Relaxed structures: VSn3S8

In VSn3S8, one S atom in 16 (next to 3 Sn) was replaced by Sb or Te. All runs used one cell of 24 atoms, in which the atoms and the lattice relaxed.

VSn3S8 (R-3m), spin-polarized, relaxed in PBEsol:
{"group": "R-3m", "cell": {"a": 7.335, "c": 17.089}, "sites": [["S", "6c", 0, 0, 0.2529], ["S", "18h", 0.0204, 0.5102, 0.7433], ["Sn", "9d", 0, 0.5, 0.5], ["V", "3a", 0, 0, 0]]}

Sb substituting for S (next to 3 Sn) in VSn3S8 (R-3m), 1 in 16, spin-polarized, relaxed in PBEsol:
{"group": "R3m", "cell": {"a": 7.295, "c": 36.105}, "sites": [["S", "3a", 0, 0, 0.1216], ["S", "3a", 0, 0, 0.3735], ["S", "3a", 0, 0, 0.872], ["S", "9b", 0.0143, 0.5072, 0.126], ["S", "9b", 0.0252, 0.5126, 0.6291], ["S", "9b", 0.1791, 0.3582, 0.1988], ["S", "9b", 0.1802, 0.3603, 0.7048], ["Sb", "3a", 0, 0, 0.6722], ["Sn", "9b", 0.1669, 0.3339, 0.5788], ["Sn", "9b", 0.1742, 0.3484, 0.0851], ["V", "3a", 0, 0, 0.5019], ["V", "3a", 0, 0, 0.9908]]}

Te substituting for S (next to 3 Sn) in VSn3S8 (R-3m), 1 in 16, spin-polarized, relaxed in PBEsol:
{"group": "R3m", "cell": {"a": 7.397, "c": 34.395}, "sites": [["S", "3a", 0, 0, 0.1262], ["S", "3a", 0, 0, 0.6271], ["S", "3a", 0, 0, 0.875], ["S", "9b", 0.0234, 0.5117, 0.1294], ["S", "9b", 0.0312, 0.5156, 0.6289], ["S", "9b", 0.1777, 0.3554, 0.7039], ["S", "9b", 0.178, 0.3561, 0.2063], ["Sn", "9b", 0.0004, 0.5002, 0.7512], ["Sn", "9b", 0.0043, 0.5022, 0.25], ["Te", "3a", 0, 0, 0.3582], ["V", "3a", 0, 0, 0.0056], ["V", "3a", 0, 0, 0.4989]]}

Te substituting for S (next to 3 Sn) in VSn3S8 (R-3m), 1 in 16, spin-polarized, relaxed in r2SCAN (doubtful):
{"group": "R3m", "cell": {"a": 7.46, "c": 34.817}, "sites": [["S", "3a", 0, 0, 0.1242], ["S", "3a", 0, 0, 0.3746], ["S", "3a", 0, 0, 0.8741], ["S", "9b", 0.0226, 0.5113, 0.1264], ["S", "9b", 0.0244, 0.5122, 0.627], ["S", "9b", 0.1785, 0.3571, 0.2062], ["S", "9b", 0.1817, 0.3633, 0.7059], ["Sn", "9b", 0.1683, 0.3366, 0.0835], ["Sn", "9b", 0.1686, 0.3372, 0.5819], ["Te", "3a", 0, 0, 0.6378], ["V", "3a", 0, 0, 0.4997], ["V", "3a", 0, 0, 0.997]]}
